Relaxed structures: WMoN2

In WMoN2, one W atom in 8 (site 2 of 2) was replaced by Ti or Nb. All runs used one cell of 32 atoms, in which the atoms and the lattice relaxed.

WMoN2 (P3m1), relaxed in PBEsol (Quantum ESPRESSO):
{"group": "P3m1", "cell": {"a": 5.676, "c": 5.676}, "sites": [["Mo", "1a", 0, 0, 0.4871], ["Mo", "3d", 0.5101, 0.0201, 0.4919], ["N", "1b", "1/3", "2/3", 0.7211], ["N", "1c", "2/3", "1/3", 0.2212], ["N", "3d", 0.1659, 0.3319, 0.2468], ["N", "3d", 0.3349, 0.1675, 0.7487], ["W", "1a", 0, 0, 0.9874], ["W", "3d", 0.0169, 0.5084, 0.9917]]}

Ti substituting for W (site 2 of 2) in WMoN2 (P3m1), 1 in 8, relaxed in PBEsol (Quantum ESPRESSO):
{"group": "P3m1", "cell": {"a": 5.67, "c": 11.323}, "sites": [["Mo", "1a", 0, 0, 0.2473], ["Mo", "1a", 0, 0, 0.7411], ["Mo", "3d", 0.5086, 0.0172, 0.7454], ["Mo", "3d", 0.5093, 0.0186, 0.2467], ["N", "1b", "1/3", "2/3", 0.3625], ["N", "1b", "1/3", "2/3", 0.8612], ["N", "1c", "2/3", "1/3", 0.1118], ["N", "1c", "2/3", "1/3", 0.6115], ["N", "3d", 0.1654, 0.3307, 0.621], ["N", "3d", 0.1658, 0.3316, 0.1234], ["N", "3d", 0.334, 0.167, 0.3753], ["N", "3d", 0.3351, 0.1675, 0.8733], ["Ti", "1a", 0, 0, 0.494], ["W", "1a", 0, 0, 0.9944], ["W", "3d", 0.0142, 0.5071, 0.4956], ["W", "3d", 0.016, 0.508, 0.9961]]}

Nb substituting for W (site 2 of 2) in WMoN2 (P3m1), 1 in 8, relaxed in PBEsol (Quantum ESPRESSO):
{"group": "P3m1", "cell": {"a": 5.684, "c": 11.357}, "sites": [["Mo", "1a", 0, 0, 0.2441], ["Mo", "1a", 0, 0, 0.7438], ["Mo", "3d", 0.5096, 0.0192, 0.7462], ["Mo", "3d", 0.5104, 0.0209, 0.2456], ["N", "1b", "1/3", "2/3", 0.3611], ["N", "1b", "1/3", "2/3", 0.8609], ["N", "1c", "2/3", "1/3", 0.1103], ["N", "1c", "2/3", "1/3", 0.6117], ["N", "3d", 0.1658, 0.3316, 0.1228], ["N", "3d", 0.1675, 0.335, 0.6245], ["N", "3d", 0.335, 0.1675, 0.8745], ["N", "3d", 0.3377, 0.1689, 0.3725], ["Nb", "1a", 0, 0, 0.4942], ["W", "1a", 0, 0, 0.994], ["W", "3d", 0.0138, 0.5069, 0.4959], ["W", "3d", 0.0175, 0.5087, 0.9959]]}
